Relaxed structures: Ti2FeIr

One point defect at a time was put into Ti2FeIr: Ti-on-Fe antisite; Ir vacancy; O interstitial. The perfect cell has 32 atoms. Its lattice was held, and the atoms relaxed.

Ti2FeIr (Fm-3m), spin-polarized, relaxed in r2SCAN:
{"group": "Fm-3m", "cell": {"a": 6.107}, "sites": [["Fe", "4a", 0, 0, 0], ["Ir", "4b", 0, 0, 0.5], ["Ti", "8c", 0.25, 0.25, 0.25]]}

A neutral Ti-on-Fe antisite in Ti2FeIr (Fm-3m), 32-atom cell, spin-polarized, relaxed in r2SCAN:
{"group": "Fm-3m", "cell": {"a": 12.213}, "sites": [["Fe", "4b", 0, 0, 0.5], ["Fe", "24d", 0, 0.25, 0.25], ["Ir", "8c", 0.25, 0.25, 0.25], ["Ir", "24e", 0, 0, 0.2501], ["Ti", "4a", 0, 0, 0], ["Ti", "32f", 0.1241, 0.1241, 0.3759], ["Ti", "32f", 0.1274, 0.1274, 0.1274]]}

A neutral Ti-on-Fe antisite in Ti2FeIr (Fm-3m), 32-atom cell, spin-polarized, relaxed in PBEsol:
{"group": "Fm-3m", "cell": {"a": 12.062}, "sites": [["Fe", "4b", 0, 0, 0.5], ["Fe", "24d", 0, 0.25, 0.25], ["Ir", "8c", 0.25, 0.25, 0.25], ["Ir", "24e", 0, 0, 0.2522], ["Ti", "4a", 0, 0, 0], ["Ti", "32f", 0.1247, 0.1247, 0.3753], ["Ti", "32f", 0.1261, 0.1261, 0.1261]]}

A neutral Ir vacancy in Ti2FeIr (Fm-3m), 32-atom cell, spin-polarized, relaxed in r2SCAN (doubtful):
{"group": "Fm-3m", "cell": {"a": 12.213}, "sites": [["Fe", "8c", 0.25, 0.25, 0.25], ["Fe", "24e", 0, 0, 0.2481], ["Ir", "4a", 0, 0, 0], ["Ir", "24d", 0, 0.25, 0.25], ["Ti", "32f", 0.1212, 0.1212, 0.3788], ["Ti", "32f", 0.126, 0.126, 0.126]]}

A neutral Ir vacancy in Ti2FeIr (Fm-3m), 32-atom cell, spin-polarized, relaxed in PBEsol:
{"group": "Fm-3m", "cell": {"a": 12.062}, "sites": [["Fe", "8c", 0.25, 0.25, 0.25], ["Fe", "24e", 0, 0, 0.2472], ["Ir", "4a", 0, 0, 0], ["Ir", "24d", 0, 0.25, 0.25], ["Ti", "32f", 0.1201, 0.1201, 0.3799], ["Ti", "32f", 0.1261, 0.1261, 0.1261]]}

A neutral O interstitial in Ti2FeIr (Fm-3m), 32-atom cell, spin-polarized, relaxed in r2SCAN:
33
Lattice="0 6.1067 6.1067 6.1067 0 6.1067 6.1067 6.1067 0" pbc="T T T"
Fe 3.053 3.052 0.027
Ti 4.61 4.63 1.52
Ti 1.563 1.531 1.586
O 3.053 1.436 3.073
Fe 6.105 3.054 3.077
Ir 3.053 3.452 3.077
Ir 6.112 6.106 3.077
Fe 6.109 9.161 3.077
Ti 4.543 1.531 4.566
Ti 7.627 4.549 4.61
Ti 1.497 4.63 4.633
Ti 4.61 4.63 4.633
Ti 4.586 7.632 4.609
Ti 7.67 7.638 4.566
Fe 6.107 0.035 6.13
Ir 6.107 3.029 6.13
Ir 3.053 6.106 6.135
Fe 6.107 6.142 6.13
Ir 9.16 6.106 6.125
Ir 6.107 9.136 6.13
Fe 9.16 9.16 6.127
Ti 7.604 4.63 7.627
Ti 4.586 4.549 7.65
Ti 4.544 7.638 7.693
Ti 7.628 7.633 7.651
Ti 10.692 7.633 7.651
Ti 7.627 10.656 7.65
Ir 6.102 6.106 9.183
Fe 9.16 6.187 9.183
Ir 9.16 9.083 9.184
Fe 9.16 11.791 9.183
Ti 7.628 7.632 10.716
Ti 10.693 10.656 10.717

A neutral O interstitial in Ti2FeIr (Fm-3m), 32-atom cell, spin-polarized, relaxed in PBEsol:
33
Lattice="0 6.0308 6.0308 6.0308 0 6.0308 6.0308 6.0308 0" pbc="T T T"
Fe 3.015 3.015 0.004
Ti 4.563 4.567 1.491
Ti 1.557 1.521 1.58
O 3.015 1.387 3.039
Fe 6.048 3.013 3.038
Ir 3.015 3.443 3.038
Ir 6.02 6.035 3.038
Fe 6.014 9.044 3.038
Ti 4.474 1.521 4.497
Ti 7.541 4.501 4.543
Ti 7.588 7.551 4.497
Ti 1.468 4.566 4.585
Ti 4.563 4.566 4.585
Ti 4.532 7.538 4.555
Ir 3.015 6.035 6.043
Fe 6.031 0.031 6.054
Ir 6.031 2.988 6.054
Ir 9.046 6.035 6.064
Fe 6.031 6.062 6.054
Ir 6.031 9.019 6.054
Fe 9.046 9.045 6.071
Ti 7.499 4.567 7.522
Ti 4.521 4.501 7.564
Ti 7.529 7.538 7.552
Ti 10.563 7.538 7.552
Ti 4.473 7.551 7.611
Ti 7.541 10.532 7.564
Ir 6.041 6.035 9.069
Fe 9.046 6.107 9.069
Ir 9.046 8.96 9.069
Fe 9.046 11.612 9.069
Ti 7.529 7.538 10.586
Ti 10.552 10.532 10.574
